Computed properties of Ir2CoZn (R3m)

The starting structure is a calculated one from the Alexandria database (agm005118370).

We optimised the atoms and lattice with plane-wave PBEsol, keeping the symmetry. We then ran the hybrid HSE06 on the result. For comparison we relaxed it with the machine-learned potential MACE-MPA-0 and r2SCAN.

Computing times, on virtual CPUs of a shared Intel Xeon server
Method | k-points | One run
PBEsol | 16×16×16 | 2.9 min on 2 CPUs
r2SCAN | 16×16×16 | 91 s on 4 CPUs
HSE06 | 15×15×15 | 2.9 min on 16 CPUs
MACE-MPA-0 | n/a | under 1 s on 1 CPU
PBEsol+DMFT (w2dynamics) | 14×14×14 | not given
One run is the wall time to compute the 4-atom cell from scratch, at fixed geometry with those k-points, plus any analysis of its bands, orbitals and charges, which differs between methods. DMFT's k-points and times are for primitive cells, which can have fewer atoms, and one run covers its bands and all the iterations of its loop.

The Fermi velocity is from interpolated bands, which at times puts it 10 to 20% too low. HSE06 tends to make a metal's bands too wide and its moments too large, so a GGA is often nearer to measurement. The density of states is a broadened average over interpolated bands, and can be 20% or more from the value at the Fermi level itself. The spins were started parallel, and another order may lie lower.

The crystal is trigonal (R3m). Its primitive cell in fractional coordinates:
a, b, c = 2.69, 2.69, 8.503 Å; α, β, γ = 99.1°, 99.1°, 60°
Co 0 0 0.0001
Zn 0.8333 0.8333 0.4999
Ir 0.5859 0.5859 0.7577
Ir 0.4141 0.4141 0.2424

Property | PBEsol | HSE06 | MACE-MPA-0 | r2SCAN
Spin moment per atom (μB) | 0.53 | 0.54 | n/a | 0.68
Volume per atom (Å³) | 13.10 | n/a | 13.66 | 13.34
Bulk modulus (GPa) | n/a | n/a | 251 | n/a
Density of states at E_F (states/eV per atom) | 0.86 | 0.41 | n/a | 0.68
Highest phonon at Γ (cm⁻¹) | 285 | n/a | 228 | 278
Mean Fermi velocity (10⁵ m/s) | 3.4 | n/a | n/a | 4.3

It has no band gap in PBEsol, and the states at the Fermi level are mainly Ir d and Co d. It has none in HSE06 either. Dynamical mean-field theory (PBEsol+DMFT in w2dynamics; U = 7.3 eV and J = 0.88 eV on Co d) describes the paramagnet at 600 K. Such results depend on U and J. The paramagnet is a Fermi liquid. It has a mass enhancement of 1.8 and unscreened d moments of up to 0.9 μB.

At 0 K, PBEsol finds no imaginary vibration at the zone centre.